Crystal record: Ta3Cr2Mn (Cmmm)

Ta3Cr2Mn was derived from Cr5Mn (Cmmm) by replacing 60% of the Cr by Ta in an ordered pattern.

VASP relaxed the cell in r2SCAN, with PBE PAW potentials (Cr, Mn_pv, Ta_pv), a 500 eV cutoff, Gaussian smearing of 0.1 eV. That geometry also served for RPA@r2SCAN (VASP). A copy was also relaxed with PBEsol (VASP).

Computing times, on virtual CPUs of a shared Intel Xeon server
Method | k-points | One run
r2SCAN (VASP) | 11×11×14 | not given
r2SCAN (GPAW) | 11×11×14 | 13 min on 8 CPUs
PBEsol (VASP) | 11×11×14 | not given
revTPSS (VASP) | 11×11×14 | not given
mBEEF (VASP) | 11×11×14 | not given
RPA@r2SCAN (VASP) | n/a | not given
One run is the wall time to compute the 6-atom cell from scratch, at fixed geometry with those k-points, plus any analysis of its bands, orbitals and charges, which differs between methods. The RPA's time for a cell covers about twenty starts of its program, on the primitive cell and several k-meshes, which count as one run.

The properties listed below are for a state with no moment on Cr or Mn. The formation energy's elemental references include antiferromagnetic fcc Mn. The RPA's numerical error is about 5 meV per atom in a crystal with a clear gap and 15 in one without, or at times three times that, so it doesn't resolve smaller differences. Its formation energies count from magnetic elements whose own energies can be 0.1 to 0.2 eV per atom off. The density of states is a broadened average over interpolated bands, and can be 20% or more from the value at the Fermi level itself. A review of the runs doubts the formation energy from r2SCAN (VASP) and mBEEF (VASP), as a missing or small moment may come from starting with too little spin, or none.

The crystal is orthorhombic (Cmmm). Its primitive cell in POSCAR format:
Ta3Cr2Mn
1.0
2.1713 -6.5166 0
2.1713 6.5166 0
0 0 3.0672
Ta Cr Mn
3 2 1
Direct
0 0 0
0.6657 0.3343 0
0.3343 0.6657 0
0.8337 0.1663 0.5
0.1663 0.8337 0.5
0.5 0.5 0.5

At 0 K, the machine-learned potential PET-OMat-S finds no imaginary vibration in a supercell of 12 atoms. In r2SCAN it is unstable against its elements. In RPA@r2SCAN (VASP), at the r2SCAN geometry, this crystal's energy of mixing from Cr5Mn and Ta5Mn in the Cmmm structure is −108.6 meV/atom. Between two structures, the frozen 4f shell of Ta can add up to 5 meV per atom for each 1% by which their volumes differ.

Property | Method and value
Formation energy (eV/atom) | r2SCAN gives 0.028, PBEsol gives −0.113, RPA@r2SCAN gives −0.104
Volume per atom (Å³) | r2SCAN gives 14.47, PBEsol gives 14.19
Density of states within 0.4 eV of E_F (states/eV per atom) | r2SCAN gives 0.81, PBEsol gives 0.80

It has no band gap in r2SCAN.